Relaxed structures: ZnGa2Se4

In ZnGa2Se4, one Se atom in 16 was replaced by As or Bi. All runs used one cell of 28 atoms, in which the atoms and the lattice relaxed.

ZnGa2Se4 (P-42m), relaxed in HSE06:
{"group": "P-42m", "cell": {"a": 5.474, "c": 5.668}, "sites": [["Ga", "2f", 0, 0.5, 0.5], ["Se", "4n", 0.266, 0.266, 0.7589], ["Zn", "1a", 0, 0, 0]]}

ZnGa2Se4 (P-42m), relaxed in r2SCAN+rVV10:
{"group": "P-42m", "cell": {"a": 5.434, "c": 5.585}, "sites": [["Ga", "2f", 0, 0.5, 0.5], ["Se", "4n", 0.2675, 0.2675, 0.7631], ["Zn", "1a", 0, 0, 0]]}

As substituting for Se in ZnGa2Se4 (P-42m), 1 in 16, spin-polarized, relaxed in HSE06:
28
Lattice="5.4656 5.4656 5.7442 -5.5271 5.483 -5.7013 -5.4215 -5.4215 5.6583" pbc="T T T"
Ga -5.485 2.769 -2.854
Se -6.955 1.485 -1.396
Se -1.489 1.458 -1.409
Se -4.044 4.029 -1.359
Se -1.476 6.927 -1.323
Zn -5.472 0.05 -0.019
As 1.354 1.354 1.44
Se -4.011 1.488 1.369
Se -1.47 4.051 1.406
Ga -2.714 0.042 2.847
Ga -8.155 0.075 2.831
Ga -5.478 2.761 2.831
Ga -2.753 5.513 2.842
Ga 0.013 2.794 2.874
Ga 2.7 5.471 2.874
Se -3.998 -1.428 4.305
Se -1.453 1.483 4.343
Se -4.025 4.038 4.292
Se 1.444 4.051 4.378
Zn -0.001 -0.001 5.686
Zn -5.433 0.055 5.683
Se -1.469 -1.469 7.082
Se -3.995 1.516 7.071
Se 1.462 1.462 7.079
Se -1.432 4.057 7.107
Se 4.068 4.068 7.128
Ga 0.03 2.774 8.543
Zn 0.058 0.058 11.271

As substituting for Se in ZnGa2Se4 (P-42m), 1 in 16, spin-polarized, relaxed in PBEsol:
28
Lattice="5.4011 5.4011 5.6332 -5.4789 5.4346 -5.5903 -5.3568 -5.3568 5.5474" pbc="T T T"
Ga -5.429 2.746 -2.799
Se -6.91 1.5 -1.325
Se -1.499 1.462 -1.332
Se -3.986 3.979 -1.292
Se -1.499 6.872 -1.242
Zn -5.425 0.054 -0.018
Se -3.959 1.502 1.3
Se -1.482 3.979 1.342
Ga -2.689 0.05 2.792
Ga -8.092 0.111 2.757
Ga -5.433 2.732 2.785
Ga 0.033 2.744 2.8
Ga 2.654 5.403 2.828
Ga -2.732 5.452 2.788
Se -3.935 -1.431 4.265
Se -1.456 1.493 4.298
Se -3.973 3.98 4.258
Se 1.438 3.98 4.348
Zn -0.008 -0.008 5.564
Zn -5.38 0.054 5.573
As -3.933 -3.933 6.866
Se -1.485 -1.485 6.909
Se -3.933 1.52 6.89
Se 1.457 1.457 6.904
Se -1.455 3.997 6.932
Se 4.008 4.008 6.948
Ga 0.017 2.747 8.378
Zn 0.078 0.078 11.063

As substituting for Se in ZnGa2Se4 (P-42m), 1 in 16, spin-polarized, relaxed in r2SCAN:
28
Lattice="5.4509 5.4509 5.7015 -5.5139 5.4706 -5.6595 -5.4077 -5.4077 5.6176" pbc="T T T"
Ga -5.472 2.762 -2.832
Se -6.939 1.482 -1.372
Se -1.486 1.455 -1.385
Se -4.034 4.022 -1.339
Se -1.476 6.91 -1.301
Zn -5.46 0.049 -0.018
Se -4.003 1.484 1.348
Se -1.468 4.038 1.384
Ga -2.709 0.042 2.827
Ga -8.14 0.082 2.804
Ga -5.466 2.754 2.813
Ga 0.019 2.781 2.846
Ga -2.747 5.497 2.822
Ga 2.691 5.456 2.855
Se -3.989 -1.425 4.287
Se -1.448 1.48 4.321
Se -4.016 4.028 4.275
Se 1.44 4.038 4.359
Zn -0.002 -0.002 5.644
Zn -5.422 0.054 5.642
As -4.046 -4.046 7.026
Se -1.466 -1.466 7.02
Se -3.986 1.511 7.008
Se 1.457 1.457 7.017
Se -1.433 4.045 7.043
Se 4.056 4.056 7.062
Ga 0.026 2.767 8.481
Zn 0.063 0.063 11.195

As substituting for Se in ZnGa2Se4 (P-42m), 1 in 16, spin-polarized, relaxed in r2SCAN+rVV10:
28
Lattice="5.4195 5.4195 5.6591 -5.4861 5.4418 -5.6163 -5.3752 -5.3752 5.5735" pbc="T T T"
Ga -5.442 2.749 -2.811
Se -6.911 1.484 -1.351
Se -1.488 1.456 -1.361
Se -4.004 3.994 -1.317
Se -1.48 6.881 -1.276
Zn -5.431 0.051 -0.02
Se -3.975 1.485 1.326
Se -1.469 4.007 1.362
Ga -2.693 0.044 2.805
Ga -8.096 0.088 2.78
Ga -5.437 2.741 2.792
Ga 0.022 2.765 2.823
Ga 2.674 5.424 2.835
Ga -2.733 5.467 2.8
Se -3.958 -1.424 4.266
Se -1.447 1.482 4.299
Se -3.986 3.998 4.255
Se 1.439 4.006 4.34
Zn -0.003 -0.003 5.599
Zn -5.391 0.055 5.597
Se -3.956 1.511 6.943
As -4.006 -4.006 6.955
Se -1.468 -1.468 6.955
Se 1.456 1.456 6.953
Se -1.435 4.017 6.979
Se 4.026 4.026 6.997
Ga 0.025 2.753 8.417
Zn 0.066 0.066 11.108

Bi substituting for Se in ZnGa2Se4 (P-42m), 1 in 16, spin-polarized, relaxed in HSE06:
28
Lattice="5.4955 5.4955 5.8234 -5.6064 5.5228 -5.7411 -5.412 -5.412 5.6588" pbc="T T T"
Ga -5.52 2.803 -2.877
Se -6.991 1.501 -1.43
Se -1.541 1.454 -1.433
Se -4.102 4.058 -1.351
Se -1.497 6.949 -1.286
Zn -5.504 0.072 -0.008
Zn -0.039 5.514 0.074
Se -4.037 1.521 1.374
Se -1.522 4.124 1.466
Ga -8.157 0.096 2.847
Ga -5.51 2.78 2.844
Ga -2.719 0.086 2.864
Ga -0.015 2.861 2.929
Ga 2.669 5.508 2.926
Ga -2.804 5.585 2.881
Se -4.022 -1.385 4.311
Se -4.069 4.066 4.308
Se -1.465 1.504 4.39
Se 1.426 4.109 4.455
Zn 0.031 0.031 5.711
Bi -3.885 -3.885 6.854
Se -4.002 1.57 7.115
Se -1.425 -1.425 7.162
Se 1.486 1.486 7.158
Se -1.399 4.084 7.207
Se 4.088 4.088 7.253
Ga 0.062 2.803 8.622
Zn -0.038 -0.038 11.233

Bi substituting for Se in ZnGa2Se4 (P-42m), 1 in 16, spin-polarized, relaxed in PBEsol:
28
Lattice="5.4338 5.4338 5.6989 -5.5535 5.4834 -5.6303 -5.3637 -5.3637 5.5616" pbc="T T T"
Ga -5.46 2.784 -2.827
Se -6.935 1.511 -1.361
Se -1.543 1.462 -1.354
Se -4.045 4.01 -1.282
Se -1.513 6.906 -1.215
Zn -5.462 0.07 0.003
Zn -0.05 5.456 0.071
Se -3.99 1.535 1.303
Se -1.534 4.054 1.397
Ga -8.106 0.114 2.791
Ga -2.699 0.093 2.803
Ga -5.469 2.746 2.802
Ga -2.787 5.523 2.822
Ga -0.005 2.812 2.859
Ga 2.627 5.448 2.871
Se -3.972 -1.382 4.269
Se -1.473 1.508 4.348
Se -4.022 4.011 4.276
Se 1.423 4.041 4.415
Zn 0.023 0.023 5.588
Bi -3.789 -3.789 6.654
Se -3.948 1.563 6.933
Se -1.44 -1.44 6.993
Se 1.477 1.477 6.979
Se -1.429 4.019 7.028
Se 4.015 4.015 7.063
Ga 0.04 2.766 8.452
Zn -0.037 -0.037 11.035

Bi substituting for Se in ZnGa2Se4 (P-42m), 1 in 16, spin-polarized, relaxed in r2SCAN:
28
Lattice="5.4835 5.4835 5.7781 -5.593 5.5147 -5.7013 -5.4052 -5.4052 5.6245" pbc="T T T"
Ga -5.507 2.798 -2.857
Se -6.973 1.496 -1.409
Se -1.536 1.453 -1.411
Se -4.093 4.051 -1.328
Se -1.494 6.939 -1.267
Zn -5.494 0.069 -0.005
Zn -0.041 5.505 0.072
Se -4.032 1.517 1.354
Se -1.52 4.114 1.443
Ga -8.147 0.094 2.831
Ga -2.716 0.086 2.845
Ga -5.501 2.773 2.827
Ga -0.016 2.851 2.908
Ga 2.663 5.497 2.904
Ga -2.799 5.571 2.858
Se -4.019 -1.38 4.292
Se -4.062 4.057 4.29
Se -1.464 1.5 4.373
Se 1.424 4.099 4.434
Zn 0.03 0.03 5.67
Bi -3.883 -3.883 6.796
Se -1.421 -1.421 7.104
Se 1.48 1.48 7.097
Se -3.998 1.561 7.055
Se -1.401 4.073 7.144
Se 4.075 4.075 7.186
Ga 0.056 2.794 8.559
Zn -0.042 -0.042 11.157

Bi substituting for Se in ZnGa2Se4 (P-42m), 1 in 16, spin-polarized, relaxed in r2SCAN+rVV10:
28
Lattice="5.4512 5.4512 5.728 -5.5599 5.4867 -5.6562 -5.378 -5.378 5.5844" pbc="T T T"
Ga -5.472 2.785 -2.836
Se -6.937 1.497 -1.388
Se -1.535 1.457 -1.385
Se -4.059 4.022 -1.304
Se -1.496 6.913 -1.245
Zn -5.466 0.067 -0.004
Zn -0.041 5.472 0.068
Se -4.004 1.517 1.331
Se -1.52 4.079 1.419
Ga -8.108 0.094 2.813
Ga -2.701 0.088 2.82
Ga -5.472 2.756 2.808
Ga -2.784 5.537 2.834
Ga -0.014 2.829 2.885
Ga 2.647 5.465 2.879
Se -3.989 -1.377 4.269
Se -4.03 4.024 4.271
Se -1.465 1.5 4.352
Se 1.427 4.064 4.411
Zn 0.028 0.028 5.624
Bi -3.857 -3.857 6.73
Se -1.422 -1.422 7.038
Se 1.476 1.476 7.029
Se -3.969 1.556 6.987
Se -1.407 4.04 7.075
Se 4.039 4.039 7.114
Ga 0.051 2.775 8.49
Zn -0.05 -0.05 11.07
